Relaxed structures: CaWO4

A uniaxial stress strained CaWO4 along [001]. Positive strain is tensile. The atoms and the rest of the lattice relaxed, so that the only stress is the imposed one.

CaWO4 (I41/a), relaxed in mBEEF (VASP):
{"group": "I4_1/a", "origin": 2, "cell": {"a": 5.3, "c": 11.585}, "sites": [["Ca", "4a", 0, 0.25, 0.125], ["O", "16f", 0.1468, 0.4917, 0.7089], ["W", "4b", 0, 0.25, 0.625]]}

CaWO4 (I41/a), -2% uniaxial strain along [001], relaxed in r2SCAN (our DFT code):
{"group": "I4_1/a", "origin": 2, "cell": {"a": 5.267, "c": 11.114}, "sites": [["Ca", "4a", 0, 0.25, 0.125], ["O", "16f", 0.1544, 0.0104, 0.7125], ["W", "4b", 0, 0.25, 0.625]]}

CaWO4 (I41/a), -2% uniaxial strain along [001], relaxed in PBEsol (our DFT code):
{"group": "I4_1/a", "origin": 2, "cell": {"a": 5.247, "c": 11.027}, "sites": [["Ca", "4a", 0, 0.25, 0.125], ["O", "16f", 0.1568, 0.0102, 0.7136], ["W", "4b", 0, 0.25, 0.625]]}

CaWO4 (I41/a), -2% uniaxial strain along [001], relaxed in HSE06 (our DFT code):
{"group": "I4_1/a", "origin": 2, "cell": {"a": 5.288, "c": 11.176}, "sites": [["Ca", "4a", 0, 0.25, 0.125], ["O", "16f", 0.1503, 0.4891, 0.7118], ["W", "4b", 0, 0.25, 0.625]]}

CaWO4 (I41/a), -2% uniaxial strain along [001], relaxed in optB88-vdW (SIESTA):
{"group": "I4_1/a", "origin": 2, "cell": {"a": 5.296, "c": 11.213}, "sites": [["Ca", "4a", 0, 0.25, 0.125], ["O", "16f", 0.1547, 0.0076, 0.7128], ["W", "4b", 0, 0.25, 0.625]]}

CaWO4 (I41/a), -1% uniaxial strain along [001], relaxed in r2SCAN (our DFT code):
{"group": "I4_1/a", "origin": 2, "cell": {"a": 5.255, "c": 11.227}, "sites": [["Ca", "4a", 0, 0.25, 0.125], ["O", "16f", 0.1539, 0.0095, 0.7118], ["W", "4b", 0, 0.25, 0.625]]}

CaWO4 (I41/a), -1% uniaxial strain along [001], relaxed in PBEsol (our DFT code):
{"group": "I4_1/a", "origin": 2, "cell": {"a": 5.235, "c": 11.139}, "sites": [["Ca", "4a", 0, 0.25, 0.125], ["O", "16f", 0.1563, 0.4908, 0.7128], ["W", "4b", 0, 0.25, 0.625]]}

CaWO4 (I41/a), -1% uniaxial strain along [001], relaxed in HSE06 (our DFT code):
{"group": "I4_1/a", "origin": 2, "cell": {"a": 5.275, "c": 11.29}, "sites": [["Ca", "4a", 0, 0.25, 0.125], ["O", "16f", 0.1501, 0.0101, 0.7109], ["W", "4b", 0, 0.25, 0.625]]}

CaWO4 (I41/a), -1% uniaxial strain along [001], relaxed in optB88-vdW (SIESTA):
{"group": "I4_1/a", "origin": 2, "cell": {"a": 5.283, "c": 11.327}, "sites": [["Ca", "4a", 0, 0.25, 0.125], ["O", "16f", 0.1541, 0.0067, 0.7121], ["W", "4b", 0, 0.25, 0.625]]}

CaWO4 (I41/a), +1% uniaxial strain along [001], relaxed in r2SCAN (our DFT code):
{"group": "I4_1/a", "origin": 2, "cell": {"a": 5.231, "c": 11.454}, "sites": [["Ca", "4a", 0, 0.25, 0.125], ["O", "16f", 0.1531, 0.0079, 0.7102], ["W", "4b", 0, 0.25, 0.625]]}

CaWO4 (I41/a), +1% uniaxial strain along [001], relaxed in PBEsol (our DFT code):
{"group": "I4_1/a", "origin": 2, "cell": {"a": 5.212, "c": 11.364}, "sites": [["Ca", "4a", 0, 0.25, 0.125], ["O", "16f", 0.1553, 0.4925, 0.7113], ["W", "4b", 0, 0.25, 0.625]]}

CaWO4 (I41/a), +1% uniaxial strain along [001], relaxed in HSE06 (our DFT code):
{"group": "I4_1/a", "origin": 2, "cell": {"a": 5.251, "c": 11.518}, "sites": [["Ca", "4a", 0, 0.25, 0.125], ["O", "16f", 0.1499, 0.4914, 0.7093], ["W", "4b", 0, 0.25, 0.625]]}

CaWO4 (I41/a), +1% uniaxial strain along [001], relaxed in optB88-vdW (SIESTA):
{"group": "I4_1/a", "origin": 2, "cell": {"a": 5.26, "c": 11.556}, "sites": [["Ca", "4a", 0, 0.25, 0.125], ["O", "16f", 0.153, 0.0051, 0.7107], ["W", "4b", 0, 0.25, 0.625]]}

CaWO4 (I41/a), +2% uniaxial strain along [001], relaxed in r2SCAN (our DFT code):
{"group": "I4_1/a", "origin": 2, "cell": {"a": 5.221, "c": 11.568}, "sites": [["Ca", "4a", 0, 0.25, 0.125], ["O", "16f", 0.1528, 0.0072, 0.7095], ["W", "4b", 0, 0.25, 0.625]]}

CaWO4 (I41/a), +2% uniaxial strain along [001], relaxed in PBEsol (our DFT code):
{"group": "I4_1/a", "origin": 2, "cell": {"a": 5.201, "c": 11.477}, "sites": [["Ca", "4a", 0, 0.25, 0.125], ["O", "16f", 0.1549, 0.0067, 0.7105], ["W", "4b", 0, 0.25, 0.625]]}

CaWO4 (I41/a), +2% uniaxial strain along [001], relaxed in AM05 (VASP):
{"group": "I4_1/a", "origin": 2, "cell": {"a": 5.23, "c": 11.56}, "sites": [["Ca", "4a", 0, 0.25, 0.125], ["O", "16f", 0.1534, 0.0063, 0.7102], ["W", "4b", 0, 0.25, 0.625]]}

CaWO4 (I41/a), +2% uniaxial strain along [001], relaxed in mBEEF (VASP):
{"group": "I4_1/a", "origin": 2, "cell": {"a": 5.276, "c": 11.815}, "sites": [["Ca", "4a", 0, 0.25, 0.125], ["O", "16f", 0.1466, 0.493, 0.7074], ["W", "4b", 0, 0.25, 0.625]]}

CaWO4 (I41/a), +2% uniaxial strain along [001], relaxed in HSE06 (our DFT code):
{"group": "I4_1/a", "origin": 2, "cell": {"a": 5.24, "c": 11.632}, "sites": [["Ca", "4a", 0, 0.25, 0.125], ["O", "16f", 0.1499, 0.008, 0.7085], ["W", "4b", 0, 0.25, 0.625]]}

CaWO4 (I41/a), +2% uniaxial strain along [001], relaxed in optB88-vdW (SIESTA):
{"group": "I4_1/a", "origin": 2, "cell": {"a": 5.248, "c": 11.67}, "sites": [["Ca", "4a", 0, 0.25, 0.125], ["O", "16f", 0.1526, 0.0043, 0.7099], ["W", "4b", 0, 0.25, 0.625]]}

CaWO4 (I41/a), +2% uniaxial strain along [001], other dimensions held, relaxed in r2SCAN (our DFT code):
{"group": "I4_1/a", "origin": 2, "cell": {"a": 5.243, "c": 11.568}, "sites": [["Ca", "4a", 0, 0.25, 0.125], ["O", "16f", 0.1517, 0.0076, 0.7095], ["W", "4b", 0, 0.25, 0.625]]}

CaWO4 (I41/a), +2% uniaxial strain along [001], other dimensions held, relaxed in PBEsol (our DFT code):
{"group": "I4_1/a", "origin": 2, "cell": {"a": 5.223, "c": 11.477}, "sites": [["Ca", "4a", 0, 0.25, 0.125], ["O", "16f", 0.1538, 0.0072, 0.7104], ["W", "4b", 0, 0.25, 0.625]]}

CaWO4 (I41/a), +2% uniaxial strain along [001], other dimensions held, relaxed in HSE06 (our DFT code):
{"group": "I4_1/a", "origin": 2, "cell": {"a": 5.263, "c": 11.632}, "sites": [["Ca", "4a", 0, 0.25, 0.125], ["O", "16f", 0.1487, 0.4915, 0.7085], ["W", "4b", 0, 0.25, 0.625]]}

CaWO4 (I41/a), +2% uniaxial strain along [001], other dimensions held, relaxed in optB88-vdW (SIESTA):
{"group": "I4_1/a", "origin": 2, "cell": {"a": 5.271, "c": 11.67}, "sites": [["Ca", "4a", 0, 0.25, 0.125], ["O", "16f", 0.1516, 0.0048, 0.7099], ["W", "4b", 0, 0.25, 0.625]]}
